Relaxed structures: PtNi7Ge7Si

In PtNi7Ge7Si, every Ni atom was replaced by Co or Ir. Each began in the structure of PtNi7Ge7Si, and the atoms and the lattice relaxed within its symmetry.

PtCo7Ge7Si (Cm), relaxed in r2SCAN:
{"group": "Cm", "cell": {"a": 12.165, "b": 6.472, "c": 5.334, "beta": 90.37}, "sites": [["Co", "2a", 0.0263, 0.5, 0.0023], ["Co", "2a", 0.0267, 0, 0.9957], ["Co", "2a", 0.4791, 0, 0.5065], ["Co", "4b", 0.2253, 0.229, 0.9922], ["Co", "4b", 0.2712, 0.2365, 0.501], ["Ge", "2a", 0.1643, 0.5, 0.6987], ["Ge", "2a", 0.3281, 0.5, 0.1781], ["Ge", "2a", 0.3437, 0, 0.2038], ["Ge", "4b", 0.0945, 0.2582, 0.3001], ["Ge", "4b", 0.4075, 0.2413, 0.8171], ["Pt", "2a", 0.4734, 0.5, 0.5], ["Si", "2a", 0.1613, 0, 0.6941]]}

PtIr7Ge7Si (Cm), relaxed in r2SCAN:
{"group": "Cm", "cell": {"a": 12.588, "b": 7.066, "c": 5.58, "beta": 90.14}, "sites": [["Ge", "2a", 0.1684, 0.5, 0.6941], ["Ge", "2a", 0.3301, 0.5, 0.18], ["Ge", "2a", 0.3432, 0, 0.1972], ["Ge", "4b", 0.0878, 0.2505, 0.3079], ["Ge", "4b", 0.4122, 0.2464, 0.8137], ["Ir", "2a", 0.0225, 0, 0.9909], ["Ir", "2a", 0.0256, 0.5, 0.0007], ["Ir", "2a", 0.4824, 0, 0.5026], ["Ir", "4b", 0.2267, 0.2302, 0.9979], ["Ir", "4b", 0.2685, 0.2365, 0.5037], ["Pt", "2a", 0.4763, 0.5, 0.4956], ["Si", "2a", 0.161, 0, 0.6925]]}

PtIr7Ge7Si (Cm), held on the lattice of PtNi7Ge7Si, relaxed in PBEsol:
{"group": "Cm", "cell": {"a": 11.531, "b": 6.909, "c": 5.365, "beta": 90.08}, "sites": [["Ge", "2a", 0.1785, 0.5, 0.6768], ["Ge", "2a", 0.3199, 0.5, 0.1688], ["Ge", "2a", 0.3469, 0, 0.1813], ["Ge", "4b", 0.0832, 0.2432, 0.3233], ["Ge", "4b", 0.4168, 0.2403, 0.8263], ["Ir", "2a", 0.0205, 0, 0.0058], ["Ir", "2a", 0.0419, 0.5, 0.016], ["Ir", "2a", 0.4811, 0, 0.5165], ["Ir", "4b", 0.2197, 0.2242, 0.9847], ["Ir", "4b", 0.2767, 0.231, 0.4904], ["Pt", "2a", 0.4619, 0.5, 0.5104], ["Si", "2a", 0.1565, 0, 0.6753]]}

PtIr7Ge7Si (Cm), held on the lattice of PtNi7Ge7Si, relaxed in r2SCAN:
{"group": "Cm", "cell": {"a": 11.659, "b": 6.922, "c": 5.368, "beta": 90.09}, "sites": [["Ge", "2a", 0.1743, 0.5, 0.6808], ["Ge", "2a", 0.3241, 0.5, 0.1688], ["Ge", "2a", 0.3438, 0, 0.1845], ["Ge", "4b", 0.0845, 0.246, 0.3217], ["Ge", "4b", 0.4156, 0.2429, 0.8252], ["Ir", "2a", 0.0226, 0, 0.0027], ["Ir", "2a", 0.0365, 0.5, 0.0139], ["Ir", "2a", 0.4795, 0, 0.5141], ["Ir", "4b", 0.2209, 0.2279, 0.9867], ["Ir", "4b", 0.2755, 0.2368, 0.4925], ["Pt", "2a", 0.4666, 0.5, 0.5073], ["Si", "2a", 0.1596, 0, 0.6758]]}
